Relaxed structures: MgTaNbO6

In MgTaNbO6, every Mg atom was replaced by Mn, Zn or Ge. Each began in the structure of MgTaNbO6, and the atoms and the lattice relaxed within its symmetry.

MnTaNbO6 (P42nm), held on the lattice of MgTaNbO6, spin-polarized, relaxed in PBEsol (VASP):
{"group": "P4_2nm", "cell": {"a": 4.726, "c": 9.166}, "sites": [["Mn", "2a", 0, 0, 0], ["Nb", "2a", 0, 0, 0.3332], ["O", "4c", 0.1915, 0.8085, 0.5002], ["O", "4c", 0.2043, 0.7957, 0.1762], ["O", "4c", 0.2047, 0.7953, 0.8236], ["Ta", "2a", 0, 0, 0.6667]]}
